V6C5 (C2/m)

The starting structure is a calculated one from the Alexandria database (agm002139728).

How was it computed?
The geometry is from r2SCAN (our DFT code, 500 eV cutoff) under symmetry constraints. Single-point runs followed with the hybrid HSE06 (our DFT code). Values from PBEsol (our DFT code) and the machine-learned potential PET-MAD-S 1.6 follow a separate relaxation.

Computing times, on virtual CPUs of a shared AMD EPYC server
Method | k-points | One run
r2SCAN (our DFT code) | 7×7×6 | 53 s on 1 CPU
r2SCAN (GPAW) | 7×7×6 | not given
PBEsol (our DFT code) | 7×7×6 | 38 s on 1 CPU
r2SCAN (our DFT code, second run) | 7×7×6 | 40 s on 1 CPU
HSE06 (our DFT code) | 7×7×6 | 69 s on 4 CPUs
PET-MAD-S 1.6 | n/a | under 1 s on 1 CPU
One run is the wall time to compute the 11-atom cell from scratch, at fixed geometry with those k-points, plus any analysis of its bands, orbitals and charges, which differs between methods.

The formation energy's elemental references include diamond-cubic C. HSE06 tends to make a metal's bands too wide and its moments too large, so a GGA is often nearer to measurement. The density of states is a broadened average over interpolated bands, and can be 20% or more from the value at the Fermi level itself.

Where are the atoms?
data_V6C5
_symmetry_space_group_name_H-M 'C2/m'
_symmetry_Int_Tables_number 12
_cell_length_a 5.09
_cell_length_b 8.781
_cell_length_c 5.067
_cell_angle_alpha 90
_cell_angle_beta 109.68
_cell_angle_gamma 90
loop_
_atom_site_label
_atom_site_fract_x
_atom_site_fract_y
_atom_site_fract_z
C1 0 0 0
C2 0 0.336 0
C3 0 0.1663 0.5
V1 0.7688 0 0.2304
V2 0.2344 0.1806 0.2446

What does the calculation predict?
Property | r2SCAN | HSE06 | PBEsol | PET-MAD-S 1.6
Formation energy (eV/atom) | −0.711 | n/a | −0.655 | −0.697
Volume per atom (Å³) | 9.69 | n/a | 9.49 | 9.77
Bulk modulus (GPa) | n/a | n/a | 255 | 213
Density of states within 0.4 eV of E_F (states/eV per atom) | 0.46 | 0.36 | 0.47 | n/a
Shear modulus (GPa) | n/a | n/a | 190 | 144
Debye temperature from elasticity (K) | n/a | n/a | 886 | 778
Highest phonon at Γ (cm⁻¹) | n/a | n/a | 820 | 766

It has no band gap in r2SCAN, and the states at the Fermi level are mainly V d. It has none in HSE06 either.

What is known of its stability?
At 0 K, PBEsol finds no imaginary vibration at the zone centre.